Relaxed structures: Zr2Rh3Si

One point defect at a time was put into Zr2Rh3Si: Rh-on-Si antisite; Si-on-Rh antisite; N interstitial. The perfect cell has 24 atoms. Its lattice was held, and the atoms relaxed.

A neutral Rh-on-Si antisite in Zr2Rh3Si (R-3m), 24-atom cell, relaxed in r2SCAN:
24
Lattice="0 6.1458 3.8834 -5.3224 -3.0729 3.8834 5.3224 -3.0729 3.8834" pbc="T T T"
Rh -1.386 0.588 2.079
Rh 1.25 0.869 2.217
Zr -2.741 -1.574 3.44
Zr 2.67 -1.531 3.433
Zr 0.007 3.125 3.426
Si -0.054 -3.001 3.821
Zr -0.066 -0.001 4.39
Rh -1.408 -2.436 5.822
Rh 1.283 -2.227 5.766
Rh 1.231 2.135 5.822
Rh -1.447 2.458 5.773
Rh 0.181 4.606 5.827
Rh -2.573 -0.001 5.878
Rh 2.849 -0.022 5.871
Zr 0.029 -0.056 7.254
Rh 0.126 -5.924 7.764
Si 2.62 -1.605 7.764
Si -2.575 -1.546 7.823
Zr 0.004 -3.159 8.204
Zr -2.664 1.548 8.212
Zr 2.699 1.57 8.218
Rh 0.124 1.519 9.428
Rh 1.199 -0.905 9.566
Rh -1.427 -0.611 9.7

A neutral Rh-on-Si antisite in Zr2Rh3Si (R-3m), 24-atom cell, relaxed in PBEsol:
24
Lattice="0 6.1023 3.8655 -5.2848 -3.0512 3.8655 5.2848 -3.0512 3.8655" pbc="T T T"
Rh 0.149 -1.527 1.944
Rh -1.375 0.604 2.061
Rh 1.245 0.848 2.181
Zr -2.713 -1.56 3.42
Zr 2.657 -1.53 3.412
Zr 0.003 3.105 3.402
Si -0.043 -2.986 3.814
Zr -0.052 0.004 4.376
Rh -1.394 -2.411 5.795
Rh 1.274 -2.225 5.755
Rh -2.567 -0.007 5.836
Rh 2.797 -0.02 5.83
Rh 1.24 2.152 5.795
Rh -1.418 2.414 5.761
Zr 0.027 -0.041 7.214
Rh 0.109 -5.91 7.728
Si 2.612 -1.575 7.728
Si -2.567 -1.529 7.777
Zr 0.002 -3.128 8.17
Zr -2.656 1.538 8.178
Zr 2.685 1.557 8.188
Rh 0.109 1.504 9.409
Rh 1.208 -0.887 9.53
Rh -1.399 -0.633 9.646

A neutral Si-on-Rh antisite in Zr2Rh3Si (R-3m), 24-atom cell, relaxed in r2SCAN (doubtful: the result may have an error that comes from the set-up or the analysis):
{"group": "C2/m", "cell": {"a": 9.904, "b": 10.645, "c": 7.27, "beta": 96.07}, "sites": [["Rh", "2b", 0, 0.5, 0], ["Rh", "4f", 0.25, 0.25, 0.5], ["Rh", "8j", 0.1182, 0.1264, 0.766], ["Rh", "8j", 0.1202, 0.3755, 0.744], ["Si", "2a", 0, 0, 0], ["Si", "4h", 0, 0.2424, 0.5], ["Si", "4i", 0.2432, 0.5, 0.9964], ["Zr", "4i", 0.1251, 0.5, 0.3752], ["Zr", "4i", 0.1274, 0, 0.3765], ["Zr", "8j", 0.128, 0.2517, 0.1294]]}

A neutral Si-on-Rh antisite in Zr2Rh3Si (R-3m), 24-atom cell, relaxed in PBEsol (doubtful: the result may have an error that comes from the set-up or the analysis):
{"group": "C2/m", "cell": {"a": 9.849, "b": 10.57, "c": 7.224, "beta": 95.93}, "sites": [["Rh", "2b", 0, 0.5, 0], ["Rh", "4f", 0.25, 0.25, 0.5], ["Rh", "8j", 0.1189, 0.1262, 0.7646], ["Rh", "8j", 0.1205, 0.3754, 0.7445], ["Si", "2a", 0, 0, 0], ["Si", "4h", 0, 0.2426, 0.5], ["Si", "4i", 0.2432, 0.5, 0.997], ["Zr", "4i", 0.1266, 0.5, 0.3763], ["Zr", "4i", 0.1276, 0, 0.3766], ["Zr", "8j", 0.1274, 0.252, 0.1281]]}

A neutral N interstitial in Zr2Rh3Si (R-3m), 24-atom cell, relaxed in r2SCAN:
25
Lattice="0 6.1458 3.8834 -5.3224 -3.0729 3.8834 5.3224 -3.0729 3.8834" pbc="T T T"
Rh 0.162 -1.53 1.935
Zr -2.659 -1.477 3.348
Zr 2.659 -1.556 3.418
Zr -0.06 3.106 3.407
Si 2.553 1.356 3.871
Zr -0.022 -0.008 4.325
Rh -2.499 0.007 5.648
Rh -1.435 -2.44 5.758
Rh 3.935 -2.396 5.813
Rh 1.249 -2.158 5.807
Rh -4.08 -2.138 5.827
Rh 2.843 0.011 5.799
Rh -1.376 2.431 5.756
Rh 0.126 -4.582 5.87
Rh 1.26 2.15 5.868
Rh 3.91 2.452 5.978
Zr 0.115 0.058 7.3
Si 2.641 -1.518 7.74
N -1.888 -0.191 7.754
Si -5.303 3.069 7.769
Si -0.001 3.079 7.755
Zr 0.052 -3.104 8.22
Zr -2.675 1.668 8.21
Zr 2.706 1.572 8.278
Rh 1.277 -0.854 9.697

A neutral N interstitial in Zr2Rh3Si (R-3m), 24-atom cell, relaxed in PBEsol:
25
Lattice="0 6.1023 3.8655 -5.2848 -3.0512 3.8655 5.2848 -3.0512 3.8655" pbc="T T T"
Rh 0.142 -1.517 1.923
Zr -2.654 -1.458 3.327
Zr 2.634 -1.554 3.393
Zr -0.044 3.074 3.384
Si 2.524 1.329 3.854
Zr -0.027 -0.018 4.314
Rh -1.413 -2.403 5.734
Rh -2.497 0.009 5.652
Rh -1.359 2.405 5.736
Rh 0.113 -4.548 5.836
Rh 3.915 -2.364 5.786
Rh 1.251 -2.157 5.784
Rh -4.043 -2.137 5.787
Rh 2.807 0.01 5.785
Rh 1.261 2.156 5.839
Rh 3.893 2.422 5.921
Zr 0.122 0.063 7.26
Si 2.628 -1.515 7.711
N -1.873 -0.187 7.719
Si -5.275 3.048 7.727
Si 0.001 3.06 7.719
Zr 0.036 -3.074 8.189
Zr 2.701 1.554 8.246
Zr -2.656 1.665 8.178
Rh 1.277 -0.831 9.652
